Relaxed structures: InGa2Al3Sb6

In InGa2Al3Sb6, a fraction x of the In atoms was replaced by B. Every composition used one cell of 24 atoms with 2 of these sites, and the atoms and the lattice relaxed.

BGa2Al3Sb6 (Cm), relaxed in PBEsol (VASP):
{"group": "Cm", "cell": {"a": 7.324, "b": 12.756, "c": 7.301, "beta": 109.01}, "sites": [["Al", "2a", 0.1649, 0, 0.5026], ["Al", "4b", 0.1681, 0.1689, 0.9993], ["B", "2a", 0.1679, 0.5, 0.9972], ["Ga", "4b", 0.1648, 0.3414, 0.4996], ["Sb", "2a", 0.2795, 0.5, 0.3348], ["Sb", "2a", 0.3304, 0, 0.8907], ["Sb", "4b", 0.2807, 0.3525, 0.8822], ["Sb", "4b", 0.29, 0.1707, 0.3811]]}
